Computed properties of MnS2 (Fmm2)

This crystal was built from VS2 (Fmm2) by replacing V by Mn.

VASP relaxed the cell in r2SCAN+D3(BJ), with PBE PAW potentials (S, Mn_pv), a 500 eV cutoff, Gaussian smearing of 0.1 eV. A copy was also relaxed with rev-vdW-DF2 (VASP).

Computing times, on virtual CPUs of a shared Intel Xeon server
Method | k-points | One run
r2SCAN+D3(BJ) (VASP) | 13×13×13 | not given
rev-vdW-DF2 (VASP) | 13×13×13 | not given
TPSS (Quantum ESPRESSO) | 13×13×13 | 5.5 min on 16 CPUs
r2SCAN-L (VASP) | 13×13×13 | not given
HSE06+D3(BJ) (VASP) | 7×7×7 | not given
PBEsol+DMFT (w2dynamics) | 12×12×12 | not given
One run is the wall time to compute the 3-atom cell from scratch, at fixed geometry with those k-points, plus any analysis of its bands, orbitals and charges, which differs between methods. DMFT's k-points and times are for primitive cells, which can have fewer atoms, and one run covers its bands and all the iterations of its loop.

A machine-learned potential finds that this structure, once disturbed, distorts and gains at least 5 meV per atom. r2SCAN+D3(BJ) tends to overstate a metal's moments. The formation energy's elemental references include antiferromagnetic fcc Mn and the S8 molecule. Optical values are for the mean permittivity over polarisations, from direct transitions, broadened by 0.1 eV or more, and lack excitons, local fields and phonons. They have a k-mesh of their own (26×26×26), which can leave them a few per cent off. Free electrons have Gaussian fillings of 0.2 eV here, and an assumed damping of 0.1 eV. In tests on known metals, the reflectance of orange or red light was typically 5 points off, but up to 30 in coloured ones such as copper and gold. Where d or f shells are partly filled, semilocal DFT can put their empty levels several eV too low, or make an insulator a metal, and the spectrum is then far off. Bulk MnS2 was computed with parallel spins. At its relaxed geometry under rev-vdW-DF2, the lower of two antiparallel starts ends within 15 meV per magnetic atom, so the true order is left open. That test may not hold for r2SCAN+D3(BJ), which finds much larger moments.

The crystal is orthorhombic (Fmm2). Its primitive cell in extended XYZ format, in Å:
3
Lattice="-1.6596 0 -2.8543 1.6596 0 -2.8543 -1.6596 -5.7875 0" pbc="T T T"
S -1.66 -4.383 -3.808
S 0 -1.404 -3.808
Mn 0 0 -0.004

At 0 K, local-orbital LDA in the program SIESTA finds no imaginary vibration at the zone centre.

Method | Formation energy (eV/atom) | Spin moment per atom (μB) | Volume per atom (Å³) | Reflectance at 589 nm (%)
r2SCAN+D3(BJ) | −0.629 | 1.00 | 18.28 | 29.4
rev-vdW-DF2 | −0.632 | 0.34 | 16.07 | 48.9

It has no band gap in r2SCAN+D3(BJ), and the states at the Fermi level are mainly Mn d and S p. Local-orbital LDA in the program SIESTA disagrees on the formation energy, giving −0.835 eV/atom. RPA@PBEsol in the program VASP has no result, as its orbitals don't keep the cell's spin state. Dynamical mean-field theory (PBEsol+DMFT in w2dynamics; U = 6 eV and J = 0.76 eV on Mn d; a static U of 3 eV on S p) describes the paramagnet at 600 K. Such results depend on U and J, and some true Mott insulators stay metals. The paramagnet is a bad metal, in which d electrons of Mn scatter too strongly to form quasiparticles, so it has no mass enhancement. It has unscreened d moments of up to 2.8 μB.

A sample of this composition has been made, with a cell that fits Pa-3 (Kimber et al., 2014).